Relaxed structures: SiC2

Films of SiC2 with (11-20) faces were cut to different thicknesses. Each has the bulk's composition, and bare surfaces. The in-plane lattice was held at the bulk's, and all atoms relaxed.

The (11-20) surface of SiC2 (P-3m1), 4.4 Å film, relaxed in PBEsol (VASP):
18
Lattice="7.421 0 0 0 5.0461 0 0 0 15.9142" pbc="T T F"
C 5.374 0.807 6.409
C 2.047 4.239 6.409
Si 6.254 2.367 6.638
Si 1.167 2.679 6.638
C 4.073 0.683 6.944
C 3.348 4.363 6.944
Si 6.242 0.056 7.957
C 1.932 1.637 7.957
C 3.437 1.724 7.957
C 3.984 3.322 7.957
C 5.489 3.409 7.957
Si 1.179 4.99 7.957
C 4.073 0.683 8.971
C 3.348 4.363 8.971
Si 6.254 2.367 9.276
Si 1.167 2.679 9.276
C 5.374 0.807 9.505
C 2.047 4.239 9.505

The (11-20) surface of SiC2 (P-3m1), 5.8 Å film, relaxed in PBEsol (VASP):
24
Lattice="7.421 0 0 0 5.0461 0 0 0 17.3713" pbc="T T F"
C 5.417 0.758 6.467
Si 6.277 2.334 6.473
Si 1.144 2.712 6.473
C 2.004 4.288 6.467
C 4.04 0.686 6.899
C 3.381 4.36 6.899
C 3.359 1.857 7.344
C 4.062 3.189 7.344
C 1.948 1.763 7.842
C 5.473 3.283 7.842
Si 1.217 0.056 7.92
Si 6.204 4.99 7.92
C 5.473 0.76 9.529
Si 6.204 2.467 9.451
Si 1.217 2.579 9.451
C 1.948 4.286 9.529
C 4.062 0.666 10.027
C 3.359 4.38 10.027
C 3.381 1.837 10.472
C 4.04 3.209 10.472
Si 1.144 0.189 10.898
C 2.004 1.765 10.904
C 5.417 3.281 10.904
Si 6.277 4.857 10.898

The (11-20) surface of SiC2 (P-3m1), 7.3 Å film, relaxed in PBEsol (VASP):
30
Lattice="7.421 0 0 0 5.0461 0 0 0 18.8284" pbc="T T F"
C 5.304 0.862 6.438
C 2.117 4.184 6.438
Si 6.249 2.431 6.523
Si 1.172 2.615 6.523
C 4.053 0.706 7.03
C 3.368 4.341 7.03
Si 6.223 0.046 7.839
Si 1.198 5 7.839
C 1.921 1.663 7.941
C 5.5 3.383 7.941
C 3.432 1.689 8.044
C 3.989 3.357 8.044
C 5.516 0.84 9.414
C 3.986 0.873 9.414
Si 1.157 2.516 9.414
Si 6.264 2.53 9.414
C 1.905 4.206 9.414
C 3.435 4.173 9.414
C 3.432 1.689 10.784
C 3.989 3.357 10.784
C 1.921 1.663 10.887
C 5.5 3.383 10.887
Si 6.223 0.046 10.99
Si 1.198 5 10.99
C 4.053 0.706 11.798
C 3.368 4.341 11.798
Si 6.249 2.431 12.306
Si 1.172 2.615 12.306
C 5.304 0.862 12.39
C 2.117 4.184 12.39

The (11-20) surface of SiC2 (P-3m1), 8.7 Å film, relaxed in PBEsol (VASP):
36
Lattice="7.421 0 0 0 5.0461 0 0 0 20.2855" pbc="T T F"
C 5.272 0.867 6.399
C 2.149 4.179 6.399
Si 6.249 2.412 6.545
Si 1.172 2.634 6.545
C 4.055 0.707 7.072
C 3.366 4.339 7.072
Si 6.199 0.056 7.798
Si 1.222 4.99 7.798
C 1.915 1.657 7.948
C 5.506 3.389 7.948
C 3.434 1.689 8.1
C 3.987 3.357 8.1
C 5.509 0.852 9.388
Si 1.17 2.507 9.423
Si 6.25 2.539 9.423
C 1.912 4.194 9.388
C 3.976 0.875 9.48
C 3.445 4.172 9.48
C 3.445 1.648 10.805
C 3.976 3.398 10.805
Si 6.25 0.016 10.863
C 1.912 1.671 10.897
C 5.509 3.375 10.897
Si 1.17 5.03 10.863
C 3.987 0.834 12.185
C 3.434 4.212 12.185
C 5.506 0.866 12.338
C 1.915 4.18 12.338
Si 1.222 2.467 12.487
Si 6.199 2.579 12.487
C 3.366 1.816 13.214
C 4.055 3.23 13.214
Si 1.172 0.111 13.741
Si 6.249 4.935 13.741
C 2.149 1.656 13.886
C 5.272 3.39 13.886
